Relaxed structures: BeMg2SeTe2

Biaxial strain was applied to BeMg2SeTe2 in the (010) plane. Positive strain is tensile. Indices refer to the conventional cell of the ordered crystal (Imm2). The atoms and the rest of the lattice relaxed, so that the only stress is the imposed one.

BeMg2SeTe2 (Imm2), -2.4% biaxial strain in the (010) plane, relaxed in HSE06 (VASP):
{"group": "Imm2", "cell": {"a": 4.066, "b": 13.147, "c": 5.91}, "sites": [["Be", "2b", 0, 0.5, 0.5173], ["Mg", "4d", 0, 0.1549, 0.4765], ["Se", "2a", 0, 0, 0.2128], ["Te", "4d", 0, 0.3478, 0.2835]]}

BeMg2SeTe2 (Imm2), -2.4% biaxial strain in the (010) plane, relaxed in PBEsol (VASP):
{"group": "Imm2", "cell": {"a": 4.044, "b": 13.148, "c": 5.899}, "sites": [["Be", "2b", 0, 0.5, 0.4819], ["Mg", "4d", 0, 0.155, 0.5249], ["Se", "2a", 0, 0, 0.7884], ["Te", "4d", 0, 0.3481, 0.7149]]}

BeMg2SeTe2 (Imm2), -2.4% biaxial strain in the (010) plane, relaxed in r2SCAN (VASP):
{"group": "Imm2", "cell": {"a": 4.084, "b": 13.177, "c": 5.91}, "sites": [["Be", "2b", 0, 0.5, 0.5174], ["Mg", "4d", 0, 0.1549, 0.4766], ["Se", "2a", 0, 0, 0.2142], ["Te", "4d", 0, 0.3473, 0.2826]]}

BeMg2SeTe2 (Imm2), -1.2% biaxial strain in the (010) plane, relaxed in HSE06 (VASP):
{"group": "Imm2", "cell": {"a": 4.116, "b": 13.021, "c": 5.982}, "sites": [["Be", "2b", 0, 0.5, 0.5169], ["Mg", "4d", 0, 0.154, 0.4796], ["Se", "2a", 0, 0, 0.2108], ["Te", "4d", 0, 0.3475, 0.2815]]}

BeMg2SeTe2 (Imm2), -1.2% biaxial strain in the (010) plane, relaxed in PBEsol (VASP):
{"group": "Imm2", "cell": {"a": 4.093, "b": 13.01, "c": 5.972}, "sites": [["Be", "2b", 0, 0.5, 0.4821], ["Mg", "4d", 0, 0.154, 0.5215], ["Se", "2a", 0, 0, 0.7908], ["Te", "4d", 0, 0.3478, 0.7171]]}

BeMg2SeTe2 (Imm2), -1.2% biaxial strain in the (010) plane, relaxed in r2SCAN (VASP):
{"group": "Imm2", "cell": {"a": 4.134, "b": 13.049, "c": 5.983}, "sites": [["Be", "2b", 0, 0.5, 0.4831], ["Mg", "4d", 0, 0.154, 0.5202], ["Se", "2a", 0, 0, 0.7877], ["Te", "4d", 0, 0.3471, 0.7194]]}

BeMg2SeTe2 (Imm2), +1.2% biaxial strain in the (010) plane, relaxed in HSE06 (VASP):
{"group": "Imm2", "cell": {"a": 4.216, "b": 12.794, "c": 6.128}, "sites": [["Be", "2b", 0, 0.5, 0.4843], ["Mg", "4d", 0, 0.1526, 0.515], ["Se", "2a", 0, 0, 0.7917], ["Te", "4d", 0, 0.347, 0.722]]}

BeMg2SeTe2 (Imm2), +1.2% biaxial strain in the (010) plane, relaxed in PBEsol (VASP):
{"group": "Imm2", "cell": {"a": 4.193, "b": 12.766, "c": 6.117}, "sites": [["Be", "2b", 0, 0.5, 0.4829], ["Mg", "4d", 0, 0.1523, 0.5157], ["Se", "2a", 0, 0, 0.7941], ["Te", "4d", 0, 0.3473, 0.7208]]}

BeMg2SeTe2 (Imm2), +1.2% biaxial strain in the (010) plane, relaxed in r2SCAN (VASP):
{"group": "Imm2", "cell": {"a": 4.234, "b": 12.824, "c": 6.128}, "sites": [["Be", "2b", 0, 0.5, 0.5155], ["Mg", "4d", 0, 0.1527, 0.4852], ["Se", "2a", 0, 0, 0.2099], ["Te", "4d", 0, 0.3465, 0.2771]]}

BeMg2SeTe2 (Imm2), +2.4% biaxial strain in the (010) plane, relaxed in HSE06 (VASP):
{"group": "Imm2", "cell": {"a": 4.266, "b": 12.698, "c": 6.2}, "sites": [["Be", "2b", 0, 0.5, 0.4852], ["Mg", "4d", 0, 0.152, 0.5127], ["Se", "2a", 0, 0, 0.7923], ["Te", "4d", 0, 0.3468, 0.7235]]}

BeMg2SeTe2 (Imm2), +2.4% biaxial strain in the (010) plane, relaxed in PBEsol (VASP):
{"group": "Imm2", "cell": {"a": 4.243, "b": 12.66, "c": 6.19}, "sites": [["Be", "2b", 0, 0.5, 0.5165], ["Mg", "4d", 0, 0.1517, 0.4867], ["Se", "2a", 0, 0, 0.205], ["Te", "4d", 0, 0.347, 0.2775]]}

BeMg2SeTe2 (Imm2), +2.4% biaxial strain in the (010) plane, relaxed in r2SCAN (VASP):
{"group": "Imm2", "cell": {"a": 4.284, "b": 12.728, "c": 6.201}, "sites": [["Be", "2b", 0, 0.5, 0.4854], ["Mg", "4d", 0, 0.1521, 0.5126], ["Se", "2a", 0, 0, 0.7907], ["Te", "4d", 0, 0.3463, 0.7244]]}

BeMg2SeTe2 (Imm2), +2.4% biaxial strain in the (010) plane, other dimensions held, relaxed in HSE06 (VASP):
{"group": "Imm2", "cell": {"a": 4.266, "b": 12.902, "c": 6.2}, "sites": [["Be", "2b", 0, 0.5, 0.4861], ["Mg", "4d", 0, 0.1525, 0.514], ["Se", "2a", 0, 0, 0.7908], ["Te", "4d", 0, 0.347, 0.7225]]}

BeMg2SeTe2 (Imm2), +2.4% biaxial strain in the (010) plane, other dimensions held, relaxed in PBEsol (VASP):
{"group": "Imm2", "cell": {"a": 4.243, "b": 12.882, "c": 6.19}, "sites": [["Be", "2b", 0, 0.5, 0.5155], ["Mg", "4d", 0, 0.1523, 0.4852], ["Se", "2a", 0, 0, 0.2068], ["Te", "4d", 0, 0.3473, 0.2787]]}

BeMg2SeTe2 (Imm2), +2.4% biaxial strain in the (010) plane, other dimensions held, relaxed in r2SCAN (VASP):
{"group": "Imm2", "cell": {"a": 4.284, "b": 12.932, "c": 6.201}, "sites": [["Be", "2b", 0, 0.5, 0.4863], ["Mg", "4d", 0, 0.1526, 0.5139], ["Se", "2a", 0, 0, 0.7892], ["Te", "4d", 0, 0.3465, 0.7233]]}
